Tetragonal Pt8Cu from first principles

The starting structure is a calculated one from the Alexandria database (agm002267620).

Structure relaxed by r2SCAN in a DFT program. Relaxed separately: the hybrid HSE06, PBEsol and the machine-learned potential MACE-MPA-0.

Computing times, on virtual CPUs of a shared AMD EPYC server
Method | k-points | One run
r2SCAN | 9×9×9 | 72 s on 1 CPU
PBEsol | 9×9×9 | 62 s on 1 CPU
r2SCAN+SOC | 9×9×9 | 70 s on 4 CPUs
HSE06 | 9×9×9 | 65 s on 16 CPUs
HISS | 9×9×9 | 53 s on 16 CPUs
MACE-MPA-0 | n/a | under 1 s on 1 CPU
One run is the wall time to compute the 9-atom cell from scratch, at fixed geometry with those k-points, plus any analysis of its bands, orbitals and charges, which differs between methods.

HSE06 tends to make a metal's bands too wide and its moments too large, so a GGA is often nearer to measurement. The density of states is a broadened average over interpolated bands, and can be 20% or more from the value at the Fermi level itself.

Formation energy (eV/atom): r2SCAN gives −0.061, HSE06 gives −0.090, PBEsol gives −0.045, MACE-MPA-0 gives −0.048
Volume per atom (Å³): r2SCAN gives 14.91, HSE06 gives 14.80, PBEsol gives 14.67, MACE-MPA-0 gives 15.27
Bulk modulus (GPa): r2SCAN gives 261, PBEsol gives 276, MACE-MPA-0 gives 242
Density of states at E_F (states/eV per atom): r2SCAN gives 1.14, HSE06 gives 0.69, PBEsol gives 1.29
Shear modulus (GPa): r2SCAN gives 79, PBEsol gives 86, MACE-MPA-0 gives 63
Debye temperature from elasticity (K): r2SCAN gives 271, PBEsol gives 280, MACE-MPA-0 gives 243

It has no band gap in r2SCAN, and the states at the Fermi level are mainly Pt d. It has none in HSE06 or HISS either. The tight-binding model GFN1-xTB disagrees on the shear modulus, giving 15 GPa.

At 0 K, PBEsol finds no imaginary vibration at the zone centre.

The crystal is tetragonal (I4/mmm). Its primitive cell in extended XYZ format, in Å:
9
Lattice="-4.1447 4.1447 1.9534 4.1447 -4.1447 1.9534 4.1447 4.1447 -1.9534" pbc="T T T"
Cu 0 0 0
Pt 2.796 2.796 0
Pt 1.349 1.349 1.953
Pt 1.349 -1.349 1.953
Pt -1.349 1.349 1.953
Pt 2.726 0 0
Pt 5.563 0 0
Pt 0 2.726 0
Pt 0 5.563 0